Relaxed structures: Zr2NbAg

Films of Zr2NbAg with (110) faces were cut to different thicknesses. Each has the bulk's composition, and bare surfaces. The in-plane lattice was held at the bulk's, and all atoms relaxed.

Zr2NbAg (P4/mmm), relaxed in r2SCAN:
{"group": "P4/mmm", "cell": {"a": 3.428, "c": 6.906}, "sites": [["Ag", "1d", 0.5, 0.5, 0.5], ["Nb", "1c", 0.5, 0.5, 0], ["Zr", "2g", 0, 0, 0.2383]]}

Zr2NbAg (P4/mmm), relaxed in PBEsol:
{"group": "P4/mmm", "cell": {"a": 3.408, "c": 6.739}, "sites": [["Ag", "1d", 0.5, 0.5, 0.5], ["Nb", "1c", 0.5, 0.5, 0], ["Zr", "2g", 0, 0, 0.2387]]}

Zr2NbAg (P4/mmm), relaxed in r2SCAN+D3(BJ):
{"group": "P4/mmm", "cell": {"a": 3.413, "c": 6.83}, "sites": [["Ag", "1d", 0.5, 0.5, 0.5], ["Nb", "1c", 0.5, 0.5, 0], ["Zr", "2g", 0, 0, 0.2392]]}

The (110) surface of Zr2NbAg (P4/mmm), 4.8 Å film, relaxed in r2SCAN:
8
Lattice="6.9055 0 0 0 4.8486 0 0 0 15.4096" pbc="T T F"
Zr 1.594 2.424 6.44
Zr 5.311 2.424 6.44
Nb 0 0 6.753
Ag 3.453 0 6.75
Nb 0 2.424 8.656
Ag 3.453 2.424 8.659
Zr 1.594 0 8.969
Zr 5.311 0 8.969

The (110) surface of Zr2NbAg (P4/mmm), 4.8 Å film, relaxed in PBEsol:
8
Lattice="6.7386 0 0 0 4.8192 0 0 0 15.4096" pbc="T T F"
Zr 1.579 2.41 6.443
Zr 5.16 2.41 6.443
Ag 3.369 0 6.735
Nb 0 0 6.763
Nb 0 2.41 8.647
Ag 3.369 2.41 8.675
Zr 1.579 0 8.966
Zr 5.16 0 8.966

The (110) surface of Zr2NbAg (P4/mmm), 4.8 Å film, relaxed in r2SCAN+D3(BJ):
8
Lattice="6.8311 0 0 0 4.8256 0 0 0 15.4096" pbc="T T F"
Zr 1.59 2.413 6.427
Zr 5.241 2.413 6.427
Ag 3.416 0 6.736
Nb 0 0 6.756
Nb 0 2.413 8.654
Ag 3.416 2.413 8.673
Zr 1.59 0 8.983
Zr 5.241 0 8.983

The (110) surface of Zr2NbAg (P4/mmm), 7.2 Å film, relaxed in r2SCAN:
12
Lattice="6.9055 0 0 0 4.8486 0 0 0 17.8192" pbc="T T F"
Zr 1.583 2.424 6.521
Zr 5.322 2.424 6.521
Nb 0 0 6.608
Ag 3.453 0 6.602
Zr 1.643 0 8.91
Zr 5.262 0 8.91
Nb 0 2.424 8.91
Ag 3.453 2.424 8.91
Nb 0 0 11.211
Ag 3.453 0 11.217
Zr 1.583 2.424 11.298
Zr 5.322 2.424 11.298

The (110) surface of Zr2NbAg (P4/mmm), 7.2 Å film, relaxed in PBEsol:
12
Lattice="6.7386 0 0 0 4.8192 0 0 0 17.8192" pbc="T T F"
Zr 1.562 2.41 6.526
Zr 5.176 2.41 6.526
Nb 0 0 6.637
Ag 3.369 0 6.592
Zr 1.617 0 8.91
Zr 5.122 0 8.91
Nb 0 2.41 8.91
Ag 3.369 2.41 8.91
Nb 0 0 11.183
Ag 3.369 0 11.227
Zr 1.562 2.41 11.294
Zr 5.176 2.41 11.294

The (110) surface of Zr2NbAg (P4/mmm), 7.2 Å film, relaxed in r2SCAN+D3(BJ):
12
Lattice="6.8311 0 0 0 4.8256 0 0 0 17.8192" pbc="T T F"
Zr 1.579 2.413 6.501
Zr 5.252 2.413 6.501
Nb 0 0 6.616
Ag 3.416 0 6.591
Zr 1.633 0 8.91
Zr 5.198 0 8.91
Nb 0 2.413 8.91
Ag 3.416 2.413 8.91
Nb 0 0 11.203
Ag 3.416 0 11.228
Zr 1.579 2.413 11.318
Zr 5.252 2.413 11.318

The (110) surface of Zr2NbAg (P4/mmm), 9.6 Å film, relaxed in r2SCAN:
16
Lattice="6.9055 0 0 0 4.8486 0 0 0 20.2288" pbc="T T F"
Zr 1.573 2.424 6.473
Zr 5.333 2.424 6.473
Ag 3.453 0 6.628
Nb 0 0 6.698
Nb 0 2.424 8.836
Ag 3.453 2.424 8.764
Zr 1.671 0 8.963
Zr 5.234 0 8.963
Zr 1.671 2.424 11.266
Zr 5.234 2.424 11.266
Nb 0 0 11.393
Ag 3.453 0 11.465
Nb 0 2.424 13.53
Ag 3.453 2.424 13.601
Zr 1.573 0 13.756
Zr 5.333 0 13.756

The (110) surface of Zr2NbAg (P4/mmm), 9.6 Å film, relaxed in PBEsol:
16
Lattice="6.7386 0 0 0 4.8192 0 0 0 20.2288" pbc="T T F"
Zr 1.553 2.41 6.491
Zr 5.185 2.41 6.491
Ag 3.369 0 6.634
Nb 0 0 6.708
Nb 0 2.41 8.848
Ag 3.369 2.41 8.781
Zr 1.631 0 8.965
Zr 5.108 0 8.965
Zr 1.631 2.41 11.264
Zr 5.108 2.41 11.264
Nb 0 0 11.381
Ag 3.369 0 11.448
Nb 0 2.41 13.521
Ag 3.369 2.41 13.595
Zr 1.553 0 13.737
Zr 5.185 0 13.737

The (110) surface of Zr2NbAg (P4/mmm), 9.6 Å film, relaxed in r2SCAN+D3(BJ):
16
Lattice="6.8311 0 0 0 4.8256 0 0 0 20.2288" pbc="T T F"
Zr 1.567 2.413 6.462
Zr 5.264 2.413 6.462
Ag 3.416 0 6.624
Nb 0 0 6.694
Nb 0 2.413 8.833
Ag 3.416 2.413 8.769
Zr 1.657 0 8.966
Zr 5.174 0 8.966
Zr 1.657 2.413 11.263
Zr 5.174 2.413 11.263
Nb 0 0 11.395
Ag 3.416 0 11.459
Nb 0 2.413 13.535
Ag 3.416 2.413 13.605
Zr 1.567 0 13.767
Zr 5.264 0 13.767
